Computed properties of BeMgCdSSe2 (Pmn21)

This crystal was modelled from BeZn2SSe2 (Imm2; itself made from ZnSe by substitution) by replacing Zn by Mg, then making a 2 + 2 superlattice of Mg and Cd (100) planes ({100} on the underlying tetragonal axes).

Method
VASP relaxed the cell in HSE06, with PBE PAW potentials (Be, Mg, S, Se, Cd), a 450 eV cutoff, Gaussian smearing of 0.02 eV, 25% exact exchange screened at 0.2 1/Å, and energies, forces and stresses corrected to twice the k-points along each axis by r2SCAN's change. That geometry also served for G0W0@HSE06 (VASP).

Computing times, on virtual CPUs of a shared Intel Xeon server
Method | k-points | One run
HSE06 (VASP) | 4×2×1 | 7.7 min on 12 CPUs
r2SCAN (VASP) | 6×3×1 | 7.2 min on 2 CPUs
mBJ (VASP) | 6×3×1 | 6.7 min on 2 CPUs
CAM-B3LYP (VASP) | 3×2×1 | 4.2 min on 8 CPUs
G0W0@HSE06 (VASP) | 3×1×1 | 36 min on 16 CPUs
evGW0@PBEsol (VASP) | 3×1×1 | 23 min on 16 CPUs
One run is the wall time to compute the 24-atom cell from scratch, at fixed geometry with those k-points, plus any analysis of its bands, orbitals and charges, which differs between methods. Semilocal runs correct the energies, forces and stresses of HSE06 (VASP) for a coarse k-mesh, and a single run's time leaves them out.

The G0W0@HSE06 gap is rough, as its basis and k-mesh aren't fully converged. The formation energy's elemental references include the S8 molecule. The HSE06 k-mesh is coarse, which can put its gap about 0.05 eV off.

Structure
Orthorhombic, Pmn21 (No. 31), with a = 3.955 Å, b = 7.794 Å, c = 17.535 Å
Be 2a (0, 0.873, 0.3282), 2a (0, 0.378, 0.3286)
S 2a (0, 0.127, 0.2712), 2a (0, 0.624, 0.2644)
Cd 2a (0, 0.874, 0.9906), 2a (0, 0.872, 0.6809)
Mg 2a (0, 0.375, 0.9929), 2a (0, 0.378, 0.6816)
Se 2a (0, 0.132, 0.5882), 2a (0, 0.618, 0.5829), 2a (0, 0.133, 0.8953), 2a (0, 0.616, 0.8952)

Properties
Property | HSE06 | G0W0@HSE06
Band gap (eV) | 2.85 | 3.34
Formation energy (eV/atom) | −0.988 | n/a
Volume per atom (Å³) | 22.52 | n/a
Harmonic-mean electron mass (m_e) | 0.212 | n/a

In HSE06 the gap is direct in this ordered cell; the valence edge is mainly Se p. The self-consistent evGW0@PBEsol in the program VASP gives a band gap of 2.95 eV. CAM-B3LYP typically makes a semiconductor's gap 2.5 eV too wide. The hybrid CAM-B3LYP in the program VASP disagrees on the band gap, giving 5.57 eV. PBEsol in the program VASP disagrees on the band gap, giving 1.76 eV.

Stability
At 0 K, the machine-learned potential PET-OMat-S finds no imaginary vibration in a supercell of 48 atoms.